Relaxed structures: Cr

In pure Cr, a fraction x of the Cr atoms was replaced by V. Every composition used one cell of 8 atoms, and the atoms and the lattice relaxed.

Cr (Pm-3n), relaxed in vdW-DF3-opt2 (Quantum ESPRESSO):
{"group": "Pm-3n", "cell": {"a": 4.507}, "sites": [["Cr", "2a", 0, 0, 0], ["Cr", "6c", 0, 0.5, 0.25]]}

VCr7 (Pm-3), relaxed in PBEsol (our DFT code):
{"group": "Pm-3", "cell": {"a": 4.517}, "sites": [["Cr", "1b", 0.5, 0.5, 0.5], ["Cr", "6f", 0, 0.5, 0.2514], ["V", "1a", 0, 0, 0]]}

VCr7 (Pm-3), relaxed in r2SCAN+rVV10 (our DFT code):
{"group": "Pm-3", "cell": {"a": 4.529}, "sites": [["Cr", "1b", 0.5, 0.5, 0.5], ["Cr", "6f", 0, 0.5, 0.2513], ["V", "1a", 0, 0, 0]]}

VCr7 (Pm-3), relaxed in HISS (our DFT code):
{"group": "Pm-3", "cell": {"a": 4.496}, "sites": [["Cr", "1b", 0.5, 0.5, 0.5], ["Cr", "6f", 0, 0.5, 0.2528], ["V", "1a", 0, 0, 0]]}

VCr7 (Pm-3), relaxed in HSE06 (our DFT code):
{"group": "Pm-3", "cell": {"a": 4.509}, "sites": [["Cr", "1b", 0.5, 0.5, 0.5], ["Cr", "6f", 0, 0.5, 0.2516], ["V", "1a", 0, 0, 0]]}

V5Cr3 (R32), relaxed in PBEsol (our DFT code):
{"group": "R32", "cell": {"a": 6.592, "c": 7.938}, "sites": [["Cr", "9e", 0, 0.2577, 0.5], ["V", "6c", 0, 0, 0.2628], ["V", "9d", 0, 0.7567, 0]]}

V5Cr3 (R32), relaxed in vdW-DF3-opt2 (Quantum ESPRESSO):
{"group": "R32", "cell": {"a": 6.623, "c": 7.963}, "sites": [["Cr", "9e", 0, 0.2578, 0.5], ["V", "6c", 0, 0, 0.2631], ["V", "9d", 0, 0.7569, 0]]}

V5Cr3 (R32), relaxed in r2SCAN+rVV10 (our DFT code):
{"group": "R32", "cell": {"a": 6.629, "c": 7.946}, "sites": [["Cr", "9e", 0, 0.2583, 0.5], ["V", "6c", 0, 0, 0.2648], ["V", "9d", 0, 0.7578, 0]]}

V5Cr3 (R32), relaxed in HISS (our DFT code) (doubtful: it relaxed to a cell whose proportions differ from the given one's by over 8%):
{"group": "R32", "cell": {"a": 6.781, "c": 7.479}, "sites": [["Cr", "9e", 0, 0.2587, 0.5], ["V", "6c", 0, 0, 0.2759], ["V", "9d", 0, 0.7672, 0]]}

V5Cr3 (R32), relaxed in HSE06 (our DFT code):
{"group": "R32", "cell": {"a": 6.73, "c": 7.635}, "sites": [["Cr", "9e", 0, 0.26, 0.5], ["V", "6c", 0, 0, 0.275], ["V", "9d", 0, 0.7655, 0]]}

V7Cr (P-4m2), relaxed in PBEsol (our DFT code):
{"group": "P-4m2", "cell": {"a": 4.715, "c": 4.662}, "sites": [["Cr", "1b", 0.5, 0.5, 0], ["V", "1c", 0.5, 0.5, 0.5], ["V", "2g", 0, 0.5, 0.2369], ["V", "4j", 0, 0.2501, 0.7433]]}

V7Cr (P-4m2), relaxed in r2SCAN+rVV10 (our DFT code):
{"group": "P-4m2", "cell": {"a": 4.738, "c": 4.684}, "sites": [["Cr", "1b", 0.5, 0.5, 0], ["V", "1c", 0.5, 0.5, 0.5], ["V", "2g", 0, 0.5, 0.2262], ["V", "4j", 0, 0.25, 0.7369]]}

V7Cr (P-4m2), relaxed in HISS (our DFT code):
{"group": "P-4m2", "cell": {"a": 4.71, "c": 4.653}, "sites": [["Cr", "1b", 0.5, 0.5, 0], ["V", "1c", 0.5, 0.5, 0.5], ["V", "2g", 0, 0.5, 0.1945], ["V", "4j", 0, 0.2512, 0.721]]}

V7Cr (P-4m2), relaxed in HSE06 (our DFT code):
{"group": "P-4m2", "cell": {"a": 4.726, "c": 4.662}, "sites": [["Cr", "1b", 0.5, 0.5, 0], ["V", "1c", 0.5, 0.5, 0.5], ["V", "2g", 0, 0.5, 0.2058], ["V", "4j", 0, 0.2503, 0.7264]]}

V (Pm-3n), relaxed in vdW-DF3-opt2 (Quantum ESPRESSO):
{"group": "Pm-3n", "cell": {"a": 4.748}, "sites": [["V", "2a", 0, 0, 0], ["V", "6c", 0, 0.5, 0.25]]}

V (Pm-3n), relaxed in r2SCAN+rVV10 (our DFT code):
{"group": "Pm-3n", "cell": {"a": 4.752}, "sites": [["V", "2a", 0, 0, 0], ["V", "6c", 0, 0.5, 0.25]]}

V (Pm-3n), relaxed in HISS (our DFT code):
{"group": "Pm-3n", "cell": {"a": 4.712}, "sites": [["V", "2a", 0, 0, 0], ["V", "6c", 0, 0.5, 0.25]]}
